Crystal record: NbMoCr3C2 (Cm)

NbMoCr3C2 was built from Mo2Cr3C2 (C2/m) by replacing 50% of the Mo by Nb in an ordered pattern.

The geometry is from r2SCAN (our DFT code, 500 eV cutoff) under symmetry constraints. Values from the hybrid HSE06 (our DFT code) and PBEsol (our DFT code) follow a separate relaxation.

Computing times, on virtual CPUs of a shared AMD EPYC server
Method | k-points | One run
r2SCAN (our DFT code) | 14×14×6 | 3.2 min on 1 CPU
PBEsol (our DFT code) | 14×14×6 | 1.7 min on 1 CPU
OFR2 (VASP) | 14×14×6 | not given
r2SCAN+rVV10 (our DFT code) | 14×14×6 | 2.3 min on 1 CPU
HSE06 (our DFT code) | 11×11×5 | 95 s on 6 CPUs
One run is the wall time to compute the 7-atom cell from scratch, at fixed geometry with those k-points, plus any analysis of its bands, orbitals and charges, which differs between methods.

The properties listed below are for a state with no moment on Cr. The formation energy's elemental references include diamond-cubic C. HSE06 tends to make a metal's bands too wide and its moments too large, so a GGA is often nearer to measurement. The density of states is a broadened average over interpolated bands, and can be 20% or more from the value at the Fermi level itself.

data_NbMoCr3C2
_symmetry_space_group_name_H-M 'Cm'
_symmetry_Int_Tables_number 8
_cell_length_a 8.533
_cell_length_b 2.921
_cell_length_c 6.634
_cell_angle_alpha 90
_cell_angle_beta 114.84
_cell_angle_gamma 90
loop_
_atom_site_label
_atom_site_fract_x
_atom_site_fract_y
_atom_site_fract_z
C1 0.353 0 0.7694
C2 0.6433 0 0.2373
Cr1 0.0038 0 0.9974
Cr2 0.1309 0 0.4429
Cr3 0.8692 0 0.5627
Nb1 0.3461 0 0.2054
Mo1 0.6538 0 0.7849

At 0 K, PBEsol finds no imaginary vibration at the zone centre. Its r2SCAN energy of mixing from Mo2Cr3C2 and Nb2Cr3C2 in the C2/m structure is +4 meV/atom.

Property | r2SCAN | HSE06 | PBEsol
Formation energy (eV/atom) | −0.056 | 0.286 | −0.198
Volume per atom (Å³) | 10.72 | 10.50 | 10.54
Bulk modulus (GPa) | 300 | n/a | 308
Density of states within 0.4 eV of E_F (states/eV per atom) | 0.64 | 0.41 | 0.68
Shear modulus (GPa) | 138 | n/a | 139
Debye temperature from elasticity (K) | 619 | n/a | 622

It has no band gap in r2SCAN, and the states at the Fermi level are mainly Cr d. It has none in HSE06 either.